Relaxed structures: MgF2

Biaxial strain was applied to MgF2 in the (001) plane. Positive strain is tensile. The atoms and the rest of the lattice relaxed, so that the only stress is the imposed one.

MgF2 (P42/mnm), -1.6% biaxial strain in the (001) plane, relaxed in PBE (VASP):
{"group": "P4_2/mnm", "cell": {"a": 4.609, "c": 3.116}, "sites": [["F", "4f", 0.1965, 0.8035, 0.5], ["Mg", "2a", 0, 0, 0]]}

MgF2 (P42/mnm), -0.8% biaxial strain in the (001) plane, relaxed in PBE (VASP):
{"group": "P4_2/mnm", "cell": {"a": 4.647, "c": 3.1}, "sites": [["F", "4f", 0.1966, 0.8034, 0.5], ["Mg", "2a", 0, 0, 0]]}

MgF2 (P42/mnm), +0.8% biaxial strain in the (001) plane, relaxed in PBE (VASP):
{"group": "P4_2/mnm", "cell": {"a": 4.722, "c": 3.07}, "sites": [["F", "4f", 0.1965, 0.8035, 0.5], ["Mg", "2a", 0, 0, 0]]}

MgF2 (P42/mnm), +1.6% biaxial strain in the (001) plane, relaxed in PBE (VASP):
{"group": "P4_2/mnm", "cell": {"a": 4.759, "c": 3.056}, "sites": [["F", "4f", 0.1963, 0.8037, 0.5], ["Mg", "2a", 0, 0, 0]]}

MgF2 (P42/mnm), +1.6% biaxial strain in the (001) plane, other dimensions held, relaxed in PBE (VASP):
{"group": "P4_2/mnm", "cell": {"a": 4.759, "c": 3.084}, "sites": [["F", "4f", 0.1959, 0.8041, 0.5], ["Mg", "2a", 0, 0, 0]]}
